Relaxed structures: CoTi2S4

Films of CoTi2S4 with (001) faces were cut to different thicknesses. Each has the bulk's composition, and bare surfaces. The in-plane lattice was held at the bulk's, and all atoms relaxed.

CoTi2S4 (C2/m), relaxed in r2SCAN+rVV10:
{"group": "C2/m", "cell": {"a": 12.424, "b": 3.353, "c": 5.807, "beta": 117.24}, "sites": [["Co", "2a", 0, 0, 0], ["S", "4i", 0.1142, 0, 0.4414], ["S", "4i", 0.1198, 0.5, 0.9607], ["Ti", "4i", 0.2418, 0.5, 0.7334]]}

The (001) surface of CoTi2S4 (C2/m), 5.1 Å film, relaxed in r2SCAN:
7
Lattice="3.3663 0 0 -1.6832 6.2386 0 0 0 17.5062" pbc="T T F"
S 0 3.233 6.531
Ti 0 4.999 7.824
S 1.683 1.1 8.184
Co 0 2.628 8.753
S 1.683 4.156 9.322
Ti 0 0.257 9.682
S 0 2.022 10.975

The (001) surface of CoTi2S4 (C2/m), 5.1 Å film, relaxed in PBEsol:
7
Lattice="3.3127 0 0 -1.6563 6.1443 0 0 0 17.5062" pbc="T T F"
S 0 3.135 6.557
Ti 0 4.94 7.817
S 1.656 1.102 8.187
Co 0 2.588 8.753
S 1.656 4.074 9.319
Ti 0 0.236 9.69
S 0 2.041 10.949

The (001) surface of CoTi2S4 (C2/m), 5.1 Å film, relaxed in r2SCAN+rVV10:
7
Lattice="3.3533 0 0 -1.6766 6.212 0 0 0 17.5062" pbc="T T F"
S 0 3.212 6.532
Ti 0 4.981 7.822
S 1.677 1.1 8.182
Co 0 2.617 8.753
S 1.677 4.133 9.324
Ti 0 0.252 9.684
S 0 2.021 10.974

The (001) surface of CoTi2S4 (C2/m), 10.2 Å film, relaxed in r2SCAN:
14
Lattice="3.3663 0 0 -1.6832 6.2386 0 0 0 22.5984" pbc="T T F"
S 0 3.206 6.475
Ti 0 4.998 7.751
S 1.683 1.036 8.352
Co 0 2.578 8.709
S 1.683 4.138 9.104
Ti 0 0.128 10.07
S 0 2.31 11.003
S 0 5.573 11.595
Ti 1.683 1.517 12.529
S 1.683 3.745 13.494
Co 0 5.305 13.889
S 0 0.609 14.246
Ti 0 2.885 14.847
S 0 4.677 16.124

The (001) surface of CoTi2S4 (C2/m), 10.2 Å film, relaxed in PBEsol:
14
Lattice="3.3127 0 0 -1.6563 6.1443 0 0 0 22.5984" pbc="T T F"
S 0 3.131 6.548
Ti 0 4.962 7.789
S 1.656 1.067 8.38
Co 0 2.569 8.76
S 1.656 4.084 9.146
Ti 0 0.146 10.086
S 0 2.32 11.017
S 0 5.444 11.582
Ti 1.656 1.473 12.513
S 1.656 3.68 13.452
Co 0 5.195 13.839
S 0 0.552 14.218
Ti 0 2.802 14.809
S 0 4.633 16.05

The (001) surface of CoTi2S4 (C2/m), 10.2 Å film, relaxed in r2SCAN+rVV10:
14
Lattice="3.3533 0 0 -1.6766 6.212 0 0 0 22.5984" pbc="T T F"
S 0 3.182 6.484
Ti 0 4.981 7.752
S 1.677 1.038 8.356
Co 0 2.57 8.72
S 1.677 4.122 9.112
Ti 0 0.13 10.073
S 0 2.312 11.007
S 0 5.538 11.591
Ti 1.677 1.508 12.526
S 1.677 3.728 13.486
Co 0 5.279 13.878
S 0 0.599 14.242
Ti 0 2.868 14.846
S 0 4.667 16.114

The (001) surface of CoTi2S4 (C2/m), 15.3 Å film, relaxed in r2SCAN:
21
Lattice="3.3663 0 0 -1.6832 6.2386 0 0 0 27.6906" pbc="T T F"
S 0 3.172 6.431
Ti 0 4.974 7.7
S 1.683 1.008 8.311
Co 0 2.557 8.658
S 1.683 4.116 9.049
Ti 0 0.089 10.026
S 0 2.3 10.951
S 0 5.527 11.554
Ti 1.683 1.507 12.464
S 1.683 3.654 13.639
Co 0 5.255 13.845
S 0 0.618 14.052
Ti 0 2.765 15.226
S 0 4.984 16.136
S 1.683 1.972 16.74
Ti 1.683 4.183 17.665
S 0 0.156 18.641
Co 1.683 1.716 19.032
S 0 3.264 19.38
Ti 0 5.536 19.991
S 1.683 1.101 21.26

The (001) surface of CoTi2S4 (C2/m), 15.3 Å film, relaxed in PBEsol:
21
Lattice="3.3127 0 0 -1.6563 6.1443 0 0 0 27.6906" pbc="T T F"
S 0 3.123 6.548
Ti 0 4.962 7.784
S 1.656 1.063 8.387
Co 0 2.57 8.756
S 1.656 4.088 9.139
Ti 0 0.138 10.096
S 0 2.334 11.014
S 0 5.423 11.589
Ti 1.656 1.492 12.51
S 1.656 3.625 13.621
Co 0 5.176 13.845
S 0 0.583 14.07
Ti 0 2.715 15.181
S 0 4.929 16.102
S 1.656 1.873 16.677
Ti 1.656 4.069 17.594
S 0 0.12 18.551
Co 1.656 1.638 18.935
S 0 3.145 19.303
Ti 0 5.39 19.907
S 1.656 1.085 21.142

The (001) surface of CoTi2S4 (C2/m), 15.3 Å film, relaxed in r2SCAN+rVV10:
21
Lattice="3.3533 0 0 -1.6766 6.212 0 0 0 27.6906" pbc="T T F"
S 0 3.152 6.448
Ti 0 4.961 7.709
S 1.677 1.014 8.325
Co 0 2.551 8.678
S 1.677 4.104 9.066
Ti 0 0.096 10.04
S 0 2.306 10.965
S 0 5.495 11.561
Ti 1.677 1.503 12.473
S 1.677 3.643 13.634
Co 0 5.233 13.845
S 0 0.611 14.057
Ti 0 2.751 15.218
S 0 4.971 16.13
S 1.677 1.948 16.726
Ti 1.677 4.158 17.65
S 0 0.15 18.624
Co 1.677 1.703 19.013
S 0 3.24 19.365
Ti 0 5.505 19.982
S 1.677 1.102 21.243
